Hexagonal Pt2NiCu from first principles

This crystal was derived from Co2NiCu (P-6m2; itself made from Co by substitution) by replacing Co by Pt.

How was it computed?
We optimised the atoms and lattice with plane-wave PBE in VASP, keeping the symmetry. For comparison we relaxed it with the machine-learned potential SevenNet-0.

Computing times, on virtual CPUs of a shared server
Method | k-points | One run
PBE (VASP) | 16×16×4 | not given
r2SCAN (GPAW) | 16×16×4 | 7.8 min on 6 CPUs
SevenNet-0 | n/a | under 1 s on 1 CPU
One run is the wall time to compute the 4-atom cell from scratch, at fixed geometry with those k-points, plus any analysis of its bands, orbitals and charges, which differs between methods.

The plasma energy is the unscreened one, from the bands' slopes on the Fermi surface, which was sampled on a fine grid of its own, and not on the k-mesh. It is not the plasmon's energy, which is shifted by transitions between bands. Among metals that have been measured, Drude fits to optical data mostly come within 10% of such values for simple and noble metals. They are up to about 40% lower for transition metals and their compounds, and lower still for strongly correlated ones. The mean over directions is a root mean square, and can be far from the value in any one direction: here the values in the basal plane and along c differ by a factor of up to 1.7. Spin-orbit coupling can matter with Pt: in tests on metals with 5d elements, it lowered the plasma energy by 5% typically and 17% at most. Bulk Pt2NiCu was computed with parallel spins. At its relaxed geometry under PBE, the lower of two antiparallel starts ends within 15 meV per magnetic atom, so the true order is left open.

Where are the atoms?
data_Pt2NiCu
_symmetry_space_group_name_H-M 'P-6m2'
_symmetry_Int_Tables_number 187
_cell_length_a 2.72
_cell_length_b 2.72
_cell_length_c 8.653
_cell_angle_alpha 90
_cell_angle_beta 90
_cell_angle_gamma 120
loop_
_atom_site_label
_atom_site_fract_x
_atom_site_fract_y
_atom_site_fract_z
Pt1 0 0 0.253
Ni1 0.6667 0.3333 0.5
Cu1 0.6667 0.3333 0

What does the calculation predict?
Property | Method and value
Formation energy (eV/atom) | PBE gives −0.065, SevenNet-0 gives −0.071
Spin moment per atom (μB) | PBE gives 0.27
Volume per atom (Å³) | PBE gives 13.86, SevenNet-0 gives 13.87
Drude plasma energy (mean over directions), in eV | PBE gives 5.70

It has no band gap in PBE, and the states at the Fermi level are mainly Ni d and Pt d. The force field EAM disagrees on the volume per atom, giving 12.62 Å³.

What is known of its stability?
At 0 K, SevenNet-0 finds no imaginary vibration in a supercell of 64 atoms.